Relaxed structures from a DFT study of interstitial As in ZnInGaO4 (R3m)

They can include metastable forms and reference structures, such as a clean host or a free molecule. Learned potentials proposed many of the starting structures, and made any amorphous part.

A periodic cell (AsGa9In9O36Zn9, charge +3), relaxed in r2SCAN:
64
Lattice="-4.966 -8.6013 0 4.966 -8.6013 0 -1.6553 -4.7785 8.5883" pbc="T T T"
Zn -0.096 -5.679 0.018
Zn -1.642 -2.887 0.005
Zn 1.555 -2.821 0.019
O 0.064 -9.601 0.231
Zn -0.133 -11.82 0.326
Zn 1.888 -8.322 0.328
O -3.323 -9.515 0.538
O -1.706 -6.709 0.538
O -0.049 -15.278 0.598
O -1.83 -12.497 0.609
O 1.648 -12.516 0.614
O 3.377 -9.522 0.614
O 1.621 -6.514 0.608
O -0.063 -3.793 0.584
O -0.04 -11.428 2.407
O -1.576 -8.653 2.369
O 1.595 -8.596 2.408
Ga -0.018 -15.294 2.527
O -3.378 -11.44 2.498
Ga -3.294 -9.545 2.497
Ga -1.667 -6.721 2.497
O -0.067 -5.7 2.498
O 0.006 -17.202 2.624
O 1.645 -14.355 2.625
Ga -1.756 -12.383 2.559
Ga 1.642 -12.444 2.58
O 3.248 -11.44 2.574
Ga 3.313 -9.548 2.58
Ga 1.56 -6.632 2.559
Ga -0.059 -3.796 2.552
O -1.71 -14.313 2.687
Ga -0.001 -9.563 2.692
O -3.224 -9.563 4.445
O -1.614 -6.773 4.445
O -1.741 -18.08 4.52
O -0.041 -15.28 4.492
O -4.999 -12.412 4.487
O 1.539 -12.402 4.52
O -1.643 -12.287 4.466
O -0.001 -9.564 4.548
O 1.534 -6.781 4.466
In -1.804 -14.26 5.139
In 0.05 -17.251 5.371
In 1.71 -14.371 5.369
In 3.281 -11.459 5.538
In -3.354 -11.44 5.582
In -0.038 -11.434 5.628
In -1.658 -8.606 5.622
In 1.6 -8.597 5.628
In -0.053 -5.721 5.582
O -3.303 -13.391 6.512
O -5.016 -10.458 6.578
O 1.64 -10.511 6.629
O -3.338 -7.639 6.561
O -1.737 -4.776 6.576
O -1.602 -16.041 6.662
O -0.155 -13.541 6.662
O -1.676 -10.525 6.652
O -0.005 -7.631 6.652
As -0.417 -15.058 7.612
Zn -6.596 -13.357 8.533
Zn -3.345 -13.365 8.492
Zn -4.989 -10.565 8.534
Zn 1.651 -10.521 8.557

A periodic cell (AsGa9In9O36Zn9, charge +5), relaxed in r2SCAN:
64
Lattice="-4.966 -8.6013 0 4.966 -8.6013 0 -1.6553 -4.7785 8.5883" pbc="T T T"
Zn -3.152 -5.732 0.042
Zn -1.589 -3.013 0.046
Zn -1.573 -14.1 0.176
Zn 1.426 -8.765 0.166
As -4.898 -8.655 0.199
O -3.437 -9.5 0.416
O 1.818 -6.792 0.449
O 0.08 -15.541 0.515
O 3.553 -9.512 0.515
O 1.669 -12.445 0.614
O -1.614 -12.282 0.643
O -0.134 -9.685 0.643
O -1.551 -6.719 0.578
O 0.065 -3.911 0.578
O 0.067 -17.254 2.348
O -1.542 -14.368 2.348
O 1.718 -8.701 2.341
O 1.686 -14.39 2.488
O 3.359 -11.484 2.485
O -3.301 -11.434 2.493
O -1.692 -8.641 2.497
Ga 1.76 -6.764 2.514
Ga -1.581 -6.724 2.546
O 0.118 -5.811 2.524
Ga 0.056 -3.884 2.545
Ga 1.706 -12.468 2.571
Ga -1.645 -12.422 2.575
Ga -0.012 -9.589 2.576
Ga 0.062 -15.314 2.669
Ga 3.34 -9.615 2.661
O 0.052 -11.513 2.758
Ga -3.26 -9.598 2.77
O -3.169 -15.388 4.428
O -1.585 -18.144 4.525
O 0.016 -15.38 4.53
O -1.71 -12.552 4.482
O -4.946 -12.493 4.518
O 0.071 -9.469 4.484
O -1.595 -6.691 4.519
O 1.773 -12.509 4.579
O -3.298 -9.577 4.621
In -0.036 -11.462 5.214
In 0.139 -5.829 5.435
In 1.68 -14.466 5.512
In 3.422 -11.443 5.509
In -1.626 -14.4 5.611
In 1.713 -8.617 5.614
In 0.048 -17.243 5.728
In -3.271 -11.523 5.663
In -1.598 -8.625 5.665
O -3.305 -13.46 6.628
O -1.522 -10.602 6.569
O 0.063 -7.629 6.632
O -1.621 -16.28 6.657
O 0.058 -13.462 6.693
O -4.94 -10.581 6.69
O 1.757 -10.546 6.696
O -3.249 -7.652 6.693
O 3.145 -13.297 7.028
Zn 1.343 -12.26 7.446
Zn -1.555 -10.575 8.537
Zn -1.593 -16.294 8.576
Zn -3.279 -13.36 8.572
Zn 0.003 -7.72 8.574

A periodic cell (AsGa9In9O36Zn9, charge +4, atomic moments summing to 0.8 μB), relaxed in r2SCAN:
64
Lattice="-4.966 -8.6013 0 4.966 -8.6013 0 -1.6553 -4.7785 8.5883" pbc="T T T"
Zn -0.011 -17.134 0.046
Zn 1.539 -14.217 0.037
Zn 3.228 -11.43 0.013
Zn -3.254 -11.445 0.062
Zn 1.895 -8.661 0.223
Zn -1.895 -8.64 0.236
As -0.001 -5.648 0.222
O -0.003 -9.401 0.513
O -1.535 -6.544 0.482
O -0.018 -3.92 0.498
O -0.063 -15.251 0.616
O -1.612 -12.372 0.619
O 1.592 -12.324 0.595
O 1.574 -6.524 0.565
O -3.443 -9.602 0.665
O 3.44 -9.605 0.667
O 1.693 -14.315 2.41
O -1.694 -8.521 2.427
O 1.685 -8.542 2.438
O -0.021 -5.695 2.361
Ga 1.659 -12.383 2.547
O -3.352 -11.478 2.542
O 3.351 -11.479 2.51
O 0.009 -17.158 2.645
Ga 0.021 -15.262 2.561
Ga -1.644 -12.364 2.567
O 0.001 -11.373 2.619
Ga 3.359 -9.557 2.633
Ga -3.353 -9.545 2.635
Ga -0.008 -9.473 2.568
O -1.672 -14.298 2.669
Ga 1.668 -6.661 2.655
Ga -1.693 -6.649 2.712
Ga -0.013 -3.782 2.722
O -1.684 -18.144 4.536
O -3.433 -15.259 4.53
O 0.098 -15.236 4.503
O 1.699 -12.452 4.485
O -0.047 -9.45 4.519
O -4.983 -12.476 4.588
O -1.679 -12.339 4.572
O -3.235 -9.548 4.565
O -1.626 -6.644 4.566
In -1.653 -14.378 5.301
In 0.084 -11.415 5.387
In -0.004 -17.169 5.588
In -3.4 -11.422 5.557
In 3.294 -11.439 5.635
In 1.649 -8.569 5.638
In -1.655 -8.542 5.646
In 1.671 -14.302 5.65
In -0.026 -5.721 5.738
O -1.662 -16.139 6.582
O 1.603 -10.49 6.619
O -3.299 -13.31 6.742
O 0.004 -13.278 6.709
O -4.98 -10.47 6.666
O -3.311 -7.627 6.661
O -0.013 -7.641 6.711
O -1.676 -4.734 6.693
O -1.644 -10.604 6.969
Zn -1.641 -12.728 7.509
Zn -3.248 -19.003 8.544
Zn -1.665 -16.137 8.541

A periodic cell (AsGa25In25O100Zn25, charge +4, atomic moments summing to 0.8 μB), relaxed in r2SCAN:
176
Lattice="-8.2766 -4.7785 8.5883 0 9.557 8.5883 -8.2766 4.7785 -8.5883" pbc="T T T"
Ga -9.933 3.824 -6.051
Ga -6.626 3.818 -6.063
O -8.28 4.785 -6.058
Ga -8.267 6.67 -5.988
O -9.934 3.819 -4.098
O -6.625 3.817 -4.113
O -8.303 6.729 -4.085
In -13.148 1.856 -3.077
In -6.642 1.896 -3.062
In -3.417 1.85 -3.11
In -9.912 1.904 -3.047
In -11.568 4.768 -3.012
In -8.276 4.771 -3.035
In -4.994 4.77 -3.031
In -6.622 7.647 -2.992
In -9.927 7.628 -2.886
In -8.257 10.519 -2.886
O -11.604 2.849 -1.973
O -4.953 2.841 -1.989
O -8.271 2.856 -1.988
O -6.619 5.725 -1.976
O -9.927 5.7 -1.945
O -8.251 8.588 -1.914
Zn -11.554 2.874 -0.008
Zn -8.276 2.87 -0.034
Zn -5.033 2.86 -0.031
Zn -9.923 5.725 0.028
Zn -6.595 5.727 -0.005
Zn -6.609 11.465 0.027
Zn -11.596 8.598 0.053
Zn -8.263 8.593 0.055
Zn -9.932 11.479 0.053
Zn -14.79 2.804 0.208
Zn -1.82 2.614 0.346
O -9.918 1.883 0.538
O -11.606 4.776 0.549
O -8.251 4.773 0.534
O -4.905 4.757 0.529
O -6.593 7.63 0.545
O -3.468 1.812 0.618
O -13.179 1.874 0.57
O -6.644 1.877 0.551
O -9.936 7.639 0.55
O -8.272 10.52 0.55
O -1.688 2.908 2.437
O -3.191 5.667 2.378
Ga -11.618 -0.986 2.463
Ga -8.28 -0.955 2.487
Ga -4.965 -0.979 2.511
O -13.242 -0.01 2.504
Ga -6.648 1.93 2.491
Ga -9.921 1.952 2.463
O -14.888 2.861 2.452
O -11.577 2.872 2.503
O -8.275 2.893 2.487
O -4.998 2.869 2.549
Ga -11.585 4.785 2.525
Ga -8.252 4.804 2.486
Ga -4.922 4.775 2.514
O -13.249 5.734 2.529
O -9.928 5.725 2.477
O -6.57 5.718 2.476
Ga -13.243 7.647 2.537
Ga -9.928 7.642 2.514
Ga -6.603 7.634 2.503
Ga -3.284 7.612 2.513
O -11.593 8.594 2.479
O -8.263 8.592 2.481
O -4.928 8.564 2.478
Ga -11.574 10.505 2.514
Ga -8.272 10.51 2.515
Ga -4.976 10.478 2.486
O -9.928 11.477 2.48
O -6.613 11.469 2.479
O -9.967 0.019 2.639
O -6.61 0.011 2.629
O -3.328 -0.022 2.566
Ga -13.205 1.89 2.562
Ga -3.391 1.873 2.617
Ga -14.875 4.78 2.6
Ga -1.63 4.766 2.799
O -11.662 -1.049 4.449
O -8.287 -0.95 4.444
O -9.888 2.022 4.449
O -8.259 4.846 4.433
O -6.616 7.642 4.442
O -5.017 10.464 4.433
O -4.945 -1.035 4.501
O -13.249 1.915 4.483
O -3.287 1.926 4.519
O -6.675 1.977 4.486
O -14.944 4.783 4.502
O -11.584 4.784 4.474
O -4.9 4.806 4.469
O -13.24 7.648 4.49
O -9.933 7.648 4.451
O -3.301 7.578 4.468
O -11.541 10.484 4.455
O -8.28 10.51 4.451
O -1.631 4.766 4.631
In -10.046 0.066 5.142
In -8.278 -2.948 5.297
In -6.553 0.041 5.296
In -8.277 2.99 5.479
In -9.93 5.758 5.526
In -6.603 5.758 5.514
In -11.572 8.586 5.543
In -8.272 8.598 5.504
In -4.977 8.574 5.513
In -11.595 2.896 5.557
In -4.958 2.896 5.559
In -13.236 5.737 5.552
In -14.878 8.59 5.574
In -1.676 8.581 5.559
In -3.315 5.739 5.669
O -11.537 0.927 6.511
O -9.726 -1.75 6.636
O -8.311 0.698 6.638
O -5.009 0.941 6.558
O -13.233 3.826 6.613
O -9.903 3.824 6.599
O -6.635 3.833 6.597
O -14.865 6.705 6.643
O -11.576 6.689 6.601
O -8.268 6.698 6.582
O -4.987 6.703 6.626
O -9.919 9.548 6.582
O -6.624 9.544 6.581
O -13.236 9.579 6.616
O -3.326 9.564 6.596
O -6.955 -1.719 6.713
O -3.335 3.811 6.668
O -1.655 6.72 6.668
As -8.486 -0.834 7.524
Zn -11.584 0.955 8.483
Zn -4.929 0.98 8.531
Zn -8.279 6.706 8.522
Zn -9.928 9.553 8.518
Zn -6.636 9.551 8.522
Zn -13.223 3.803 8.584
Zn -9.957 3.886 8.557
Zn -6.576 3.909 8.557
Zn -11.589 6.686 8.555
Zn -4.974 6.695 8.588
Zn -13.233 9.524 8.579
Zn -3.361 9.477 8.557
O -9.754 -0.101 8.754
Zn -8.137 1.226 8.931
O -11.537 2.828 9.117
O -13.225 5.715 9.122
O -3.328 5.745 9.139
O -9.914 5.772 9.142
O -14.905 8.618 9.138
O -11.557 8.601 9.125
O -8.291 -2.901 9.163
O -6.6 0.028 9.163
O -5.011 2.861 9.15
O -8.267 3.055 9.205
O -6.646 5.781 9.16
O -8.286 8.606 9.171
O -5.017 8.601 9.158
O -1.671 8.645 9.151
O -8.327 0.964 11.023
O -9.949 3.851 11.136
Ga -9.962 5.748 11.08
Ga -6.601 5.745 11.1
O -11.609 6.676 11.076
O -4.953 6.683 11.102
Ga -8.282 2.956 11.204
O -6.61 3.85 11.154
O -8.281 6.673 11.219
O -8.278 2.841 13.106
O -10.016 5.749 13.075
O -6.542 5.756 13.089
O -8.284 4.822 15.146
Zn -8.277 4.734 17.119

A periodic cell (AsGa25In25O100Zn25, charge +4, atomic moments summing to 0.7 μB), relaxed in r2SCAN:
176
Lattice="-8.2766 -4.7785 8.5883 0 9.557 8.5883 -8.2766 4.7785 -8.5883" pbc="T T T"
Ga -9.951 3.8 -6.102
Ga -6.604 3.8 -6.102
Ga -8.279 6.696 -6.067
O -8.28 4.771 -5.906
O -10.034 3.737 -4.145
O -6.525 3.74 -4.145
O -8.278 6.704 -3.999
In -8.28 4.639 -3.415
In -10.054 7.637 -3.179
In -6.505 7.639 -3.178
In -13.26 1.908 -3.063
In -3.297 1.908 -3.065
In -8.279 10.605 -3.093
In -11.654 4.743 -3.04
In -4.904 4.743 -3.043
In -9.969 1.894 -2.936
In -6.59 1.895 -2.938
O -11.624 2.872 -1.96
O -4.934 2.872 -1.962
O -8.28 2.951 -2.023
O -9.994 5.768 -1.922
O -6.567 5.767 -1.924
O -8.281 8.376 -1.641
Zn -8.281 6.255 -1.219
Zn -13.252 0.007 -0.004
Zn -3.307 0.005 -0.006
Zn -11.645 2.814 0.001
Zn -4.912 2.815 0
Zn -8.279 2.901 -0.036
Zn -9.939 0.016 0.067
Zn -6.617 0.017 0.067
Zn -6.368 5.605 0.146
As -8.279 8.648 0.12
Zn -10.19 5.614 0.154
O -8.28 10.34 0.345
O -8.28 4.931 0.42
O -9.935 1.965 0.536
O -6.623 1.968 0.534
O -9.762 7.787 0.468
O -6.796 7.785 0.466
O -13.301 1.905 0.572
O -3.256 1.904 0.571
O -11.768 4.719 0.609
O -4.788 4.719 0.608
O -6.586 5.791 2.347
O -8.278 2.968 2.413
O -9.969 5.792 2.35
O -11.546 8.57 2.427
O -8.278 8.639 2.359
O -5.008 8.57 2.427
O -9.87 11.42 2.398
O -6.686 11.421 2.401
Ga -11.581 -0.957 2.523
Ga -4.974 -0.956 2.524
Ga -8.277 -0.948 2.521
O -13.249 -0.018 2.49
O -9.932 0.028 2.471
O -6.622 0.03 2.47
O -3.307 -0.018 2.49
Ga -13.243 1.887 2.513
Ga -9.923 1.942 2.511
Ga -6.634 1.943 2.51
Ga -3.313 1.885 2.512
O -11.601 2.858 2.523
O -4.955 2.858 2.519
Ga -14.929 4.773 2.532
Ga -1.629 4.772 2.532
Ga -13.248 7.637 2.536
Ga -3.308 7.637 2.536
Ga -11.582 10.503 2.531
Ga -4.973 10.502 2.532
O -14.905 2.857 2.637
O -1.652 2.855 2.642
Ga -11.659 4.757 2.578
Ga -8.278 4.843 2.551
Ga -4.898 4.756 2.578
O -13.292 5.728 2.595
O -3.264 5.729 2.595
Ga -9.947 7.659 2.692
Ga -6.609 7.657 2.689
Ga -8.278 10.535 2.749
O -11.558 -0.963 4.461
O -8.278 -0.95 4.453
O -4.999 -0.963 4.462
O -3.379 1.849 4.473
O -13.181 1.851 4.473
O -9.894 1.934 4.452
O -6.664 1.933 4.451
O -14.952 4.778 4.542
O -11.549 4.799 4.489
O -5.008 4.797 4.488
O -1.608 4.777 4.544
O -8.278 4.853 4.461
O -13.216 7.674 4.482
O -9.884 7.662 4.55
O -6.673 7.661 4.548
O -3.344 7.672 4.481
O -11.554 10.494 4.469
O -5.004 10.492 4.469
O -8.278 10.48 4.597
In -8.279 -2.857 5.52
In -9.911 0.002 5.524
In -6.647 0.003 5.525
In -11.543 2.861 5.542
In -5.017 2.859 5.543
In -13.234 5.756 5.538
In -3.327 5.757 5.538
In -14.895 8.631 5.534
In -1.665 8.631 5.533
In -8.277 2.88 5.556
In -9.929 5.735 5.641
In -6.629 5.733 5.643
In -11.598 8.613 5.612
In -4.959 8.612 5.614
In -8.279 8.597 5.75
O -9.925 -1.908 6.593
O -6.634 -1.909 6.595
O -11.561 0.956 6.599
O -8.28 0.961 6.604
O -4.998 0.954 6.602
O -13.236 3.819 6.586
O -9.923 3.816 6.631
O -6.634 3.815 6.632
O -3.323 3.818 6.587
O -14.912 6.693 6.6
O -11.601 6.694 6.631
O -4.959 6.693 6.633
O -1.647 6.691 6.6
O -13.258 9.574 6.621
O -3.299 9.574 6.62
O -8.279 6.669 6.685
O -9.96 9.562 6.683
O -6.598 9.563 6.682
Zn -9.914 -1.92 8.538
Zn -6.646 -1.92 8.542
Zn -11.475 0.948 8.547
Zn -5.082 0.947 8.549
Zn -13.121 3.889 8.531
Zn -3.434 3.889 8.531
Zn -14.794 6.751 8.539
Zn -1.765 6.75 8.538
Zn -8.28 0.95 8.557
Zn -9.921 3.808 8.606
Zn -6.635 3.805 8.607
Zn -11.558 6.711 8.602
Zn -5.001 6.711 8.604
Zn -8.278 6.679 8.658
O -11.601 2.832 9.149
O -13.236 5.739 9.141
O -3.321 5.739 9.141
O -14.942 8.609 9.141
O -11.607 8.608 9.148
O -8.278 8.605 9.142
O -4.951 8.609 9.148
O -1.618 8.608 9.14
O -8.282 -2.886 9.186
O -9.891 -0.039 9.178
O -6.668 -0.038 9.177
O -8.279 2.838 9.156
O -4.954 2.83 9.151
O -9.946 5.715 9.151
O -6.613 5.714 9.151
Ga -8.278 2.876 11.11
O -9.944 3.815 11.085
O -6.611 3.814 11.083
Ga -9.937 5.732 11.114
Ga -6.617 5.731 11.115
O -11.606 6.682 11.094
O -8.277 6.69 11.076
O -4.948 6.683 11.091
O -8.279 0.964 11.169
O -8.279 2.922 13.056
O -9.936 5.741 13.051
O -6.62 5.741 13.051
O -8.279 4.792 15.176
Zn -8.28 4.804 17.109

A periodic cell (AsGa9In9O36Zn9, charge +3), relaxed in r2SCAN:
64
Lattice="-4.966 -8.6013 0 4.966 -8.6013 0 -1.6553 -4.7785 8.5883" pbc="T T T"
Zn -1.677 -14.265 0.003
Zn 0.205 -11.423 0.034
Zn -0.07 -16.983 0.059
Zn 3.035 -11.621 0.223
O -1.795 -12.305 0.542
O -3.435 -9.854 0.476
O 3.391 -9.629 0.525
O -0.003 -15.171 0.591
O 0.166 -9.518 0.592
O 1.674 -6.662 0.571
O -1.589 -6.606 0.601
O -0.102 -3.784 0.567
O 1.52 -12.609 0.674
O 0.069 -17.19 2.371
O -1.658 -8.646 2.402
O -1.621 -14.274 2.495
O -0.011 -11.457 2.501
O 3.255 -11.484 2.478
Ga 3.368 -9.575 2.534
Ga 0.059 -9.542 2.549
Ga 1.702 -6.664 2.534
Ga 0.002 -3.796 2.505
Ga 0.029 -15.266 2.575
Ga 1.624 -12.468 2.648
Ga -1.663 -12.389 2.636
O -3.303 -11.467 2.635
Ga -3.301 -9.587 2.573
O 1.739 -8.585 2.567
Ga -1.611 -6.703 2.553
O 0.044 -5.717 2.606
O 1.701 -14.375 2.665
O -1.529 -18.194 4.459
O -3.251 -15.301 4.522
O 0.012 -15.346 4.521
O -4.994 -12.373 4.479
O -1.597 -12.426 4.548
O -3.312 -9.514 4.495
O 0.047 -9.523 4.497
O -1.574 -6.774 4.521
O 1.689 -12.411 4.559
In 1.781 -8.649 5.407
In 0.054 -5.672 5.388
In 1.678 -14.355 5.516
In -3.284 -11.458 5.517
In -1.641 -8.673 5.483
In 0.048 -17.214 5.619
In -1.603 -14.336 5.609
In 0.039 -11.469 5.639
In 3.345 -11.477 5.62
O -1.605 -16.292 6.647
O 0.059 -13.399 6.637
O -3.296 -13.336 6.613
O -4.919 -10.523 6.622
O -1.623 -10.487 6.612
O 1.705 -10.458 6.625
O -3.157 -7.622 6.742
O -1.594 -4.921 6.693
O 0.052 -7.573 6.82
Zn -1.581 -6.988 7.942
As -3.846 -15.612 8.187
Zn -2.922 -13.132 8.518
Zn 0.141 -13.332 8.584
Zn -4.926 -10.6 8.553
Zn -1.58 -10.409 8.569

A periodic cell (AsGa9In9O36Zn9, charge +3), relaxed in r2SCAN:
64
Lattice="-4.966 -8.6013 0 4.966 -8.6013 0 -1.6553 -4.7785 8.5883" pbc="T T T"
Zn -0.032 -11.534 0.036
Zn -1.711 -8.598 0.015
Zn -0.1 -5.643 0.004
Zn 1.631 -2.939 0.015
Zn -1.687 -14.256 0.078
Zn -4.552 -8.502 0.346
Zn 1.121 -8.427 0.317
O 3.311 -9.482 0.378
O 0.07 -15.218 0.625
O -1.684 -12.413 0.636
O 1.653 -12.41 0.613
O -0.18 -9.674 0.649
O -1.698 -6.7 0.597
O 1.536 -6.594 0.604
O -0.057 -3.768 0.603
O -3.197 -9.699 0.68
O 1.613 -8.603 2.419
O -0.013 -17.217 2.452
O -1.696 -14.349 2.491
O 3.284 -11.369 2.524
Ga -1.657 -6.696 2.544
Ga -0.04 -15.267 2.567
Ga -1.681 -12.446 2.6
Ga 1.646 -12.389 2.552
O -0.03 -11.489 2.638
Ga -0.078 -9.587 2.629
Ga 3.278 -9.499 2.625
O -1.691 -8.592 2.592
Ga 1.601 -6.646 2.594
O -0.043 -5.698 2.554
Ga -0.048 -3.8 2.569
O 1.645 -14.328 2.704
O -3.336 -11.52 2.68
Ga -3.294 -9.615 2.657
O -1.691 -18.067 4.521
O -3.335 -15.32 4.501
O -0.128 -15.328 4.49
O 1.656 -12.401 4.527
O -0.007 -9.506 4.528
O -1.583 -6.716 4.508
O -5.069 -12.458 4.562
O -1.639 -12.502 4.581
O -3.357 -9.55 4.553
In 1.63 -14.44 5.186
In -0.037 -11.409 5.492
In 3.287 -11.379 5.506
In -1.723 -14.377 5.597
In -3.348 -11.48 5.579
In -1.686 -8.605 5.631
In 1.623 -8.577 5.649
In 0.003 -5.759 5.561
In -0.029 -17.201 5.654
O -3.357 -13.392 6.649
O -5.015 -10.527 6.634
O -1.679 -10.534 6.631
O 1.623 -10.497 6.637
O -3.345 -7.578 6.578
O -1.677 -16.218 6.677
O 0.186 -13.413 6.745
O -0.037 -7.613 6.659
O 3.056 -13.406 6.762
As 1.619 -12.909 7.748
Zn 1.626 -16.247 8.537
Zn -4.933 -10.453 8.571

A periodic cell (AsGa9In9O36Zn9, charge +2, atomic moments summing to 0.7 μB), relaxed in r2SCAN:
64
Lattice="-4.966 -8.6013 0 4.966 -8.6013 0 -1.6553 -4.7785 8.5883" pbc="T T T"
Zn 0.033 -5.821 0.045
Zn 1.676 -2.963 0.009
Zn 0.01 -11.498 0.062
Zn -3.101 -5.667 0.097
Zn 3.146 -5.641 0.101
As 0.082 -0.617 0.217
O -1.658 -12.414 0.608
O 1.737 -12.405 0.588
O 0.029 -9.598 0.615
O -1.613 -6.785 0.61
O 1.677 -6.788 0.59
O 0.012 -3.904 0.593
O 0.025 -14.877 0.67
O 3.176 -9.684 0.665
O -3.103 -9.643 0.681
O 0.043 -17.323 2.24
Ga 0.023 -15.303 2.537
Ga 1.64 -12.501 2.504
O -3.275 -11.523 2.534
O 0.01 -11.528 2.479
O 0.039 -5.826 2.522
Ga 0.079 -3.922 2.514
O -1.671 -14.39 2.586
O 1.73 -14.412 2.582
Ga -1.631 -12.478 2.591
Ga 0.03 -9.634 2.591
Ga 3.261 -9.603 2.585
O -1.607 -8.686 2.65
O 1.649 -8.658 2.58
Ga -1.602 -6.786 2.581
Ga 1.675 -6.77 2.593
O 3.35 -11.541 2.684
Ga -3.212 -9.655 2.686
O 0.012 -15.47 4.444
O -4.81 -12.539 4.438
O 1.552 -12.507 4.426
O -1.58 -18.131 4.476
O -3.277 -15.405 4.535
O -1.622 -12.484 4.528
O -1.601 -6.796 4.515
O 0.072 -9.676 4.563
O -3.357 -9.641 4.568
In 3.347 -11.561 4.989
In -1.628 -14.431 5.541
In 1.657 -14.44 5.452
In 0.051 -5.833 5.541
In -3.28 -11.568 5.626
In 0.02 -11.561 5.635
In -1.615 -8.694 5.579
In 1.689 -8.694 5.643
In 0.014 -17.297 5.707
O -1.649 -4.758 6.34
O -3.292 -13.477 6.634
O 0.041 -13.506 6.604
O -3.28 -7.706 6.615
O -1.63 -16.327 6.677
O -5.052 -10.703 6.679
O 1.799 -10.696 6.665
O -1.645 -10.586 6.67
O 0.023 -7.726 6.655
Zn -1.658 -20.459 7.556
Zn -3.249 -7.732 8.541
Zn -3.193 -13.419 8.565
Zn -0.045 -13.434 8.55

A periodic cell (AsGa9In9O36Zn9, charge +2, atomic moments summing to 0.7 μB), relaxed in r2SCAN:
64
Lattice="-4.966 -8.6013 0 4.966 -8.6013 0 -1.6553 -4.7785 8.5883" pbc="T T T"
Zn -0.005 -11.467 0.004
As 4.5 -8.329 0.03
Zn -1.425 -8.536 0.063
Zn 1.709 -3.101 0.061
O 1.649 -12.421 0.547
O -1.643 -6.653 0.526
O 1.599 -6.66 0.548
O -0.027 -3.857 0.527
O 0 -15.167 0.605
O -1.587 -12.495 0.571
O -2.917 -9.788 0.606
O 0.098 -9.584 0.571
O 3.209 -9.63 0.607
O -0.009 -17.194 2.268
O -1.661 -14.346 2.509
O 1.634 -14.32 2.486
Ga 1.628 -12.409 2.505
O -3.303 -11.506 2.482
O -0.024 -11.456 2.548
O 3.287 -11.463 2.498
Ga -3.266 -9.584 2.501
Ga 0.019 -9.552 2.549
O -1.62 -8.592 2.478
O 1.665 -8.594 2.507
Ga -1.708 -6.705 2.457
Ga 1.682 -6.708 2.482
Ga -0.013 -3.775 2.458
Ga -0.007 -15.259 2.6
Ga -1.653 -12.443 2.55
Ga 3.284 -9.571 2.595
O -0.015 -5.73 2.613
O -3.259 -15.324 4.441
O -4.962 -12.299 4.386
O -3.369 -9.525 4.426
O -1.771 -6.757 4.385
O -1.64 -18.101 4.482
O -0.043 -15.334 4.485
O -1.702 -12.45 4.505
O 1.626 -12.413 4.451
O -0.004 -9.504 4.502
In -0.034 -5.719 4.912
In 1.6 -14.336 5.465
In -0.023 -11.454 5.495
In -3.347 -11.45 5.524
In 3.284 -11.424 5.456
In -1.691 -8.584 5.521
In -0.018 -17.195 5.612
In -1.697 -14.335 5.586
In 1.633 -8.57 5.584
O -1.591 -4.818 6.31
O -1.691 -16.228 6.634
O -3.469 -13.407 6.617
O -0.022 -13.369 6.584
O -5.003 -10.526 6.602
O -1.691 -10.492 6.556
O 1.636 -10.501 6.581
O -3.318 -7.612 6.601
O -0.059 -7.492 6.614
Zn -5.193 -14.202 7.469
Zn -0.031 -13.339 8.534
Zn -4.942 -10.469 8.549
Zn -1.667 -10.51 8.49
Zn 1.597 -10.504 8.532
Zn -3.336 -7.693 8.546

A periodic cell (AsGa9In9O36Zn9, charge +3), relaxed in r2SCAN:
64
Lattice="-4.966 -8.6013 0 4.966 -8.6013 0 -1.6553 -4.7785 8.5883" pbc="T T T"
Zn 0.049 -11.513 0.021
Zn -1.571 -8.599 0.007
Zn 0.061 -5.78 0.013
Zn 1.686 -2.95 0.006
Zn -1.621 -14.16 0.158
Zn 1.505 -8.737 0.156
As -4.728 -8.761 0.31
O 1.792 -6.781 0.484
O 0.03 -15.361 0.587
O 1.695 -12.467 0.582
O -1.613 -12.348 0.636
O -0.056 -9.654 0.637
O 3.35 -9.578 0.59
O -1.627 -6.723 0.578
O 0.035 -3.846 0.576
O -3.132 -9.663 0.713
O 0.092 -17.274 2.324
O 0.084 -5.791 2.44
O -1.613 -14.353 2.457
Ga 1.684 -12.454 2.525
O 1.679 -8.643 2.463
Ga -1.59 -6.723 2.538
Ga 0.055 -3.876 2.537
Ga 0.031 -15.285 2.597
O 1.689 -14.382 2.572
Ga -1.625 -12.437 2.604
O -3.273 -11.515 2.592
O 0.027 -11.495 2.61
O 3.357 -11.498 2.572
Ga 0.018 -9.593 2.605
Ga 3.305 -9.61 2.596
O -1.602 -8.622 2.595
Ga 1.713 -6.734 2.565
Ga -3.171 -9.645 2.715
O -1.599 -18.115 4.486
O -0.022 -15.383 4.486
O -3.254 -15.335 4.493
O -4.897 -12.505 4.483
O -1.644 -12.514 4.534
O 1.651 -12.436 4.465
O 0.071 -9.541 4.537
O -1.561 -6.725 4.485
O -3.299 -9.574 4.571
In 1.685 -14.421 5.361
In -0.025 -11.466 5.431
In 3.389 -11.472 5.361
In -1.637 -14.381 5.613
In -3.286 -11.513 5.626
In -1.613 -8.618 5.628
In 1.695 -8.613 5.612
In 0.038 -5.767 5.56
In 0.038 -17.237 5.687
O -1.784 -4.714 6.527
O -4.976 -10.573 6.619
O -1.608 -10.551 6.628
O -3.275 -7.625 6.62
O -1.63 -16.273 6.66
O -3.301 -13.431 6.655
O 0.108 -13.393 6.683
O 1.711 -10.62 6.686
O 0.041 -7.643 6.655
Zn 1.666 -12.445 7.495
Zn -4.899 -10.54 8.565
Zn -3.272 -7.72 8.567
